Computed properties of KRbI2O6 (Pm)

This crystal was built from CsIO3 (Pmn21) by replacing Cs by Rb, then replacing 50% of the Rb by K in an ordered pattern.

How was it computed?
The geometry is from r2SCAN (our DFT code, 500 eV cutoff) under symmetry constraints. Single-point runs followed with the hybrid HSE06 (our DFT code). Values from PBEsol (our DFT code) follow a separate relaxation.

Computing times, on virtual CPUs of a shared AMD EPYC server
Method | k-points | One run
r2SCAN (our DFT code) | 4×6×4 | 67 s on 1 CPU
PBEsol (our DFT code) | 4×6×4 | 46 s on 1 CPU
r2SCAN (our DFT code, second run) | 4×6×4 | 38 s on 1 CPU
mBEEF (VASP) | 4×6×4 | not given
HSE06 (our DFT code) | 3×4×3 | 62 s on 1 CPU
r2SCANh (VASP) | 3×4×3 | not given
HSE06+BSE (VASP) | 5×7×5 | not given
One run is the wall time to compute the 10-atom cell from scratch, at fixed geometry with those k-points, plus any analysis of its bands, orbitals and charges, which differs between methods. The time of a method with +BSE in its name includes its semilocal bands and screening, but not the run whose gap it borrows.

Spin-orbit coupling is left out of the properties listed below, though the crystal holds I. The formation energy's elemental references include the I2 molecule.

Where are the atoms?
The crystal is monoclinic, Pm (No. 6), with a = 4.487 Å, b = 6.335 Å, c = 6.418 Å, β = 90.8°. Its sites are O 1a (0.079, 0, 0.472), 1b (0.921, 1/2, 0.981), 2c (0.513, 0.218, 0.695), 2c (0.488, 0.280, 0.191); I 1a (0.481, 0, 0.513), 1b (0.519, 1/2, 0.011); K 1a (0.991, 0, 0.016); Rb 1b (0.004, 1/2, 0.501).

What is known of its stability?
At 0 K, r2SCAN finds it unstable, with imaginary vibration at the zone centre (down to 48i cm⁻¹).

What does the calculation predict?
Property | Method and value
Band gap (eV) | r2SCAN gives 2.98, HSE06 gives 3.70, PBEsol gives 2.18
Formation energy (eV/atom) | r2SCAN gives −1.042, PBEsol gives −1.060
Volume per atom (Å³) | r2SCAN gives 18.24, PBEsol gives 17.54
Harmonic-mean electron mass (m_e) | r2SCAN gives 0.495, PBEsol gives 0.445
Harmonic-mean hole mass (m_e) | r2SCAN gives 0.67, PBEsol gives 0.52

In r2SCAN the gap is direct; the valence edge is mainly O p and I p; the conduction edge is mainly I p and O p. Local-orbital LDA in the program CP2K disagrees on the band gap, giving 1.04 eV. Excitons were added by the Bethe-Salpeter equation (HSE06+BSE, in VASP), on r2SCAN bands moved rigidly to the gap of HSE06. The equation's k-mesh and limited bands can put its refractive index 5% off, or 10% near the absorption edge. HSE06's gap is often 1 to 3 eV too narrow in a wide-gap crystal, and about 1 eV in a thin film, which puts the excitons too low by as much, and an index up to 15% too high. In HSE06+BSE, the mean refractive index at 589 nm is 2.05.